Crystal record: NbCo4Ni3Si4 (Pm)

NbCo4Ni3Si4 was modelled from TiCo4Ni3Si4 (Pm; itself made from CoNiSi by substitution) by replacing Ti by Nb.

PBEsol: plane-wave DFT (VASP), gave the structure
PET-OMat-S: machine-learned potential, relaxed for itself
PBE: plane-wave DFT (our DFT code), relaxed for itself

Computing times, on virtual CPUs of a shared Intel Xeon (Granite Rapids) server
Method | k-points | One run
PBEsol (VASP) | 6×8×4 | not given
PBE (our DFT code) | 6×8×4 | 90 s on 1 CPU
r2SCAN (our DFT code) | 6×8×4 | 7.4 min on 1 CPU
PET-OMat-S | n/a | under 1 s on 1 CPU
One run is the wall time to compute the 12-atom cell from scratch, at fixed geometry with those k-points, plus any analysis of its bands, orbitals and charges, which differs between methods.

The density of states is a broadened average over interpolated bands, and can be 20% or more from the value at the Fermi level itself. The properties listed below are for a state with no moment on Co or Ni.

data_NbCo4Ni3Si4
_symmetry_space_group_name_H-M 'Pm'
_symmetry_Int_Tables_number 6
_cell_length_a 5.027
_cell_length_b 3.653
_cell_length_c 7.352
_cell_angle_alpha 90
_cell_angle_beta 94.19
_cell_angle_gamma 90
loop_
_atom_site_label
_atom_site_fract_x
_atom_site_fract_y
_atom_site_fract_z
Si1 0.1837 0 0.6115
Si2 0.6711 0 0.919
Si3 0.8356 0.5 0.3601
Si4 0.2965 0.5 0.1081
Nb1 0.6769 0 0.5703
Co1 0.0588 0 0.2851
Co2 0.5463 0 0.2147
Co3 0.9342 0.5 0.735
Co4 0.4346 0.5 0.7772
Ni1 0.1686 0 0.9384
Ni2 0.8351 0.5 0.0577
Ni3 0.3587 0.5 0.4228

Method | Formation energy (eV/atom) | Volume per atom (Å³) | Bulk modulus (GPa) | Density of states within 0.4 eV of E_F (states/eV per atom)
PBEsol | −0.494 | 11.22 | n/a | 0.77
PET-OMat-S | −0.416 | 11.65 | 190 | n/a
PBE | n/a | 11.64 | n/a | 0.81

It has no band gap in PBEsol, and the states at the Fermi level are mainly Co d and Ni d. The tight-binding model GFN1-xTB has no result, as it relaxes the crystal to another structure.

At 0 K, PET-OMat-S finds no imaginary vibration at the zone centre.